Relaxed structures: CsScUSe5

One point defect at a time was put into CsScUSe5: Se vacancy (5-fold site); Sc interstitial. The perfect cell has 32 atoms. In each cell the atoms and the lattice relaxed.

CsScUSe5 (Cmcm), spin-polarized, relaxed in PBEsol:
{"group": "Cmcm", "cell": {"a": 3.93, "b": 21.178, "c": 10.634}, "sites": [["Cs", "4c", 0, 0.162, 0.25], ["Sc", "4a", 0, 0, 0], ["Se", "4c", 0, 0.0166, 0.75], ["Se", "8f", 0, 0.1983, 0.6388], ["Se", "8f", 0, 0.4137, 0.5144], ["U", "4c", 0, 0.3856, 0.25]]}

CsScUSe5 (Cmcm), spin-polarized, relaxed in r2SCAN:
{"group": "Cmcm", "cell": {"a": 4.043, "b": 21.806, "c": 10.726}, "sites": [["Cs", "4c", 0, 0.1601, 0.25], ["Sc", "4a", 0, 0, 0], ["Se", "4c", 0, 0.0219, 0.75], ["Se", "8f", 0, 0.1996, 0.6397], ["Se", "8f", 0, 0.4168, 0.5159], ["U", "4c", 0, 0.3829, 0.25]]}

A neutral Se vacancy (5-fold site) in CsScUSe5 (Cmcm), 32-atom cell, spin-polarized, relaxed in PBEsol:
31
Lattice="7.8679 0.0001 -0.0002 0.0002 -0.0016 -10.6228 1.9671 10.614 0.0015" pbc="T T T"
Se 1.971 1.847 -10.534
Se 5.898 1.847 -10.534
Se 1.958 6.433 -9.187
Se 5.905 6.429 -9.184
Cs 3.934 3.471 -8.005
Cs 7.868 3.452 -8.006
U 3.936 8.201 -8.003
U 7.867 8.207 -8.003
Se 1.97 10.281 -8.004
Se 5.899 10.284 -8.004
Se 1.964 6.429 -6.824
Se 5.91 6.431 -6.82
Se 1.971 1.847 -5.477
Se 5.897 1.847 -5.477
Sc 1.968 10.608 -5.361
Sc 3.934 0.006 -5.349
Se 3.937 8.793 -5.192
Se 7.865 8.794 -5.192
Se 7.867 4.205 -3.874
Se 7.868 0.241 -2.694
Se 3.934 0.346 -2.694
U 1.896 2.353 -2.694
U 5.972 2.352 -2.694
Se 3.935 4.171 -2.695
Cs 1.963 7.148 -2.692
Cs 5.905 7.159 -2.692
Se 7.868 4.204 -1.515
Se 3.938 8.794 -0.193
Se 7.865 8.796 -0.192
Sc 3.934 0.007 -0.039
Sc 1.967 10.608 -0.024

A neutral Sc interstitial in CsScUSe5 (Cmcm), 32-atom cell, spin-polarized, relaxed in PBEsol:
33
Lattice="7.9351 0.0014 0 0 0 -10.4665 1.9858 10.9584 0" pbc="T T T"
Sc 4.047 0.033 -10.42
Sc 7.854 0.034 -10.421
Se 1.985 1.786 -10.283
Se 5.949 1.877 -10.238
Se 1.975 6.625 -9.038
Se 5.963 6.622 -9.037
Cs 3.944 3.6 -7.85
Cs 7.96 3.593 -7.85
U 3.97 8.378 -7.85
U 7.936 8.426 -7.85
Se 2.019 10.48 -7.85
Se 5.919 10.481 -7.85
Se 1.975 6.625 -6.662
Se 5.963 6.622 -6.662
Se 5.949 1.877 -5.462
Se 1.985 1.786 -5.417
Sc 4.047 0.033 -5.279
Sc 7.854 0.034 -5.279
Se 3.969 9.08 -4.954
Se 7.937 9.123 -5.013
Se 3.95 4.347 -3.805
Se 7.955 4.308 -3.808
Se 4.115 0.472 -2.617
Se 7.793 0.486 -2.617
U 1.996 2.534 -2.617
U 5.942 2.6 -2.617
Cs 1.864 7.133 -2.617
Cs 6.072 7.123 -2.617
Sc 3.968 10.087 -2.617
Se 3.95 4.347 -1.428
Se 7.955 4.308 -1.425
Se 3.969 9.08 -0.279
Se 7.937 9.123 -0.22
